Relaxed structures: TiVO4

A uniaxial stress strained TiVO4 along [100]. Positive strain is tensile. Indices refer to the conventional cell of the ordered crystal (I41md). On the tetragonal axes of the simpler crystal in which Ti and V aren't told apart, [100] is of the type <110>. The atoms and the rest of the lattice relaxed, so that the only stress is the imposed one.

TiVO4 (I41md), -1% uniaxial strain along [100], spin-polarized, relaxed in r2SCAN (VASP) (doubtful: the reference from which the result counts may be unsound):
{"group": "Imm2", "cell": {"a": 6.384, "b": 6.419, "c": 5.919}, "sites": [["O", "4c", 0.1971, 0, 0.0035], ["O", "4c", 0.2044, 0, 0.5071], ["O", "4d", 0, 0.2954, 0.7573], ["O", "4d", 0, 0.3028, 0.2528], ["Ti", "2a", 0, 0, 0.2395], ["Ti", "2b", 0, 0.5, 0.4875], ["V", "2a", 0, 0, 0.7417], ["V", "2b", 0, 0.5, 0.99]]}

TiVO4 (I41md), -1% uniaxial strain along [100], spin-polarized, relaxed in PBEsol (VASP):
{"group": "Imm2", "cell": {"a": 6.379, "b": 6.444, "c": 5.828}, "sites": [["O", "4c", 0.1972, 0, 0.0018], ["O", "4c", 0.2015, 0, 0.512], ["O", "4d", 0, 0.2984, 0.7624], ["O", "4d", 0, 0.3025, 0.2505], ["Ti", "2a", 0, 0, 0.2392], ["Ti", "2b", 0, 0.5, 0.4839], ["V", "2a", 0, 0, 0.739], ["V", "2b", 0, 0.5, 0.9844]]}

TiVO4 (I41md), +1% uniaxial strain along [100], spin-polarized, relaxed in r2SCAN (VASP) (doubtful: the reference from which the result counts may be unsound):
{"group": "Imm2", "cell": {"a": 6.445, "b": 6.513, "c": 5.842}, "sites": [["O", "4c", 0.1973, 0.5, 0.2466], ["O", "4c", 0.2012, 0.5, 0.7391], ["O", "4d", 0, 0.1968, 0.9985], ["O", "4d", 0, 0.2009, 0.487], ["Ti", "2a", 0, 0, 0.7677], ["Ti", "2b", 0, 0.5, 0.0109], ["V", "2a", 0, 0, 0.2678], ["V", "2b", 0, 0.5, 0.5113]]}

TiVO4 (I41md), +1% uniaxial strain along [100], spin-polarized, relaxed in PBEsol (VASP):
{"group": "Imm2", "cell": {"a": 6.442, "b": 6.508, "c": 5.783}, "sites": [["O", "4c", 0.1972, 0.5, 0.2485], ["O", "4c", 0.2012, 0.5, 0.7382], ["O", "4d", 0, 0.1973, 0.9995], ["O", "4d", 0, 0.2012, 0.4876], ["Ti", "2a", 0, 0, 0.7658], ["Ti", "2b", 0, 0.5, 0.0108], ["V", "2a", 0, 0, 0.2651], ["V", "2b", 0, 0.5, 0.5107]]}

TiVO4 (I41md), +2% uniaxial strain along [100], spin-polarized, relaxed in r2SCAN (VASP) (doubtful: the reference from which the result counts may be unsound):
{"group": "Imm2", "cell": {"a": 6.442, "b": 6.577, "c": 5.828}, "sites": [["O", "4c", 0.1973, 0.5, 0.2458], ["O", "4c", 0.2012, 0.5, 0.7394], ["O", "4d", 0, 0.1967, 0.9988], ["O", "4d", 0, 0.2004, 0.4861], ["Ti", "2a", 0, 0, 0.7709], ["Ti", "2b", 0, 0.5, 0.0089], ["V", "2a", 0, 0, 0.2707], ["V", "2b", 0, 0.5, 0.5092]]}

TiVO4 (I41md), +2% uniaxial strain along [100], spin-polarized, relaxed in PBEsol (VASP):
{"group": "Imm2", "cell": {"a": 6.44, "b": 6.572, "c": 5.768}, "sites": [["O", "4c", 0.1971, 0.5, 0.2478], ["O", "4c", 0.2012, 0.5, 0.7383], ["O", "4d", 0, 0.1973, 0.9997], ["O", "4d", 0, 0.2011, 0.487], ["Ti", "2a", 0, 0, 0.7689], ["Ti", "2b", 0, 0.5, 0.0089], ["V", "2a", 0, 0, 0.2678], ["V", "2b", 0, 0.5, 0.5089]]}

TiVO4 (I41md), +2% uniaxial strain along [100], other dimensions held, spin-polarized, relaxed in r2SCAN (VASP) (doubtful: the reference from which the result counts may be unsound):
{"group": "Imm2", "cell": {"a": 6.448, "b": 6.577, "c": 5.858}, "sites": [["O", "4c", 0.1972, 0.5, 0.7548], ["O", "4c", 0.2012, 0.5, 0.2606], ["O", "4d", 0, 0.1965, 0.0015], ["O", "4d", 0, 0.2004, 0.5144], ["Ti", "2a", 0, 0, 0.2281], ["Ti", "2b", 0, 0.5, 0.9904], ["V", "2a", 0, 0, 0.7285], ["V", "2b", 0, 0.5, 0.4904]]}

TiVO4 (I41md), +2% uniaxial strain along [100], other dimensions held, spin-polarized, relaxed in PBEsol (VASP):
{"group": "Imm2", "cell": {"a": 6.443, "b": 6.572, "c": 5.803}, "sites": [["O", "4c", 0.197, 0.5, 0.2469], ["O", "4c", 0.2013, 0.5, 0.738], ["O", "4d", 0, 0.1971, 0.999], ["O", "4d", 0, 0.2013, 0.4861], ["Ti", "2a", 0, 0, 0.7707], ["Ti", "2b", 0, 0.5, 0.01], ["V", "2a", 0, 0, 0.2694], ["V", "2b", 0, 0.5, 0.5098]]}
